Relaxed structures: Hg2SnSe4

The amount of Li in Hg2SnSe4 was varied, by putting it in place of one Hg atom (site 2 of 2) in cells of 35 and 14 atoms. In each cell the atoms and the lattice relaxed.

Hg2SnSe4 (I-4), relaxed in PBE:
{"group": "I-4", "cell": {"a": 5.929, "c": 11.978}, "sites": [["Hg", "2b", 0, 0, 0.5], ["Hg", "2c", 0, 0.5, 0.25], ["Se", "8g", 0.2106, 0.2304, 0.8847], ["Sn", "2d", 0, 0.5, 0.75]]}

Li substituting for Hg (site 2 of 2) in Hg2SnSe4 (I-4), 10% Li, relaxed in PBE:
{"group": "I-4", "cell": {"a": 13.217, "c": 11.864}, "sites": [["Hg", "2c", 0, 0.5, 0.25], ["Hg", "8g", 0.096, 0.1992, 0.7568], ["Hg", "8g", 0.0998, 0.7006, 0.501], ["Li", "2a", 0, 0, 0], ["Se", "8g", 0.0308, 0.8498, 0.3642], ["Se", "8g", 0.0499, 0.3694, 0.6358], ["Se", "8g", 0.0505, 0.3299, 0.1347], ["Se", "8g", 0.069, 0.8549, 0.8708], ["Se", "8g", 0.2288, 0.2496, 0.3632], ["Sn", "2b", 0, 0, 0.5], ["Sn", "8g", 0.1005, 0.7021, 0.9983]]}
